Computed properties of Au3NiSn4 (P2/m)

Au3NiSn4 was derived from Au3CuSn4 (P2/m; itself made from AuSn by substitution) by replacing Cu by Ni.

Method
PBE: plane-wave DFT (VASP), gave the structure
PET-OMat-S: machine-learned potential, relaxed for itself

Computing times, on virtual CPUs of a shared server
Method | k-points | One run
PBE (VASP) | 7×9×5 | 3.8 min on 4 CPUs
PET-OMat-S | n/a | under 1 s on 1 CPU
One run is the wall time to compute the 8-atom cell from scratch, at fixed geometry with those k-points, plus any analysis of its bands, orbitals and charges, which differs between methods.

The density of states is a broadened average over interpolated bands, and can be 20% or more from the value at the Fermi level itself. The properties listed below are for a state with no moment on Ni.

Structure
The crystal is monoclinic (P2/m). Its primitive cell in extended XYZ format, in Å:
8
Lattice="5.5563 0 0.0804 0 4.2616 0 0.1141 0 7.4624" pbc="T T T"
Ni 2.835 2.131 3.771
Sn 1.544 2.131 6.115
Sn 4.046 0 4.891
Sn 1.624 0 2.652
Sn 4.126 2.131 1.428
Au 2.778 0 0.04
Au 0 0 0
Au 0.057 2.131 3.731

Stability
At 0 K, PET-OMat-S finds no imaginary vibration in a supercell of 32 atoms.

Properties
Formation energy (eV/atom): PBE gives −0.191, PET-OMat-S gives −0.196
Volume per atom (Å³): PBE gives 22.08, PET-OMat-S gives 22.04
Bulk modulus (GPa): PET-OMat-S gives 78
Density of states at E_F (states/eV per atom): PBE gives 0.39

It has no band gap in PBE.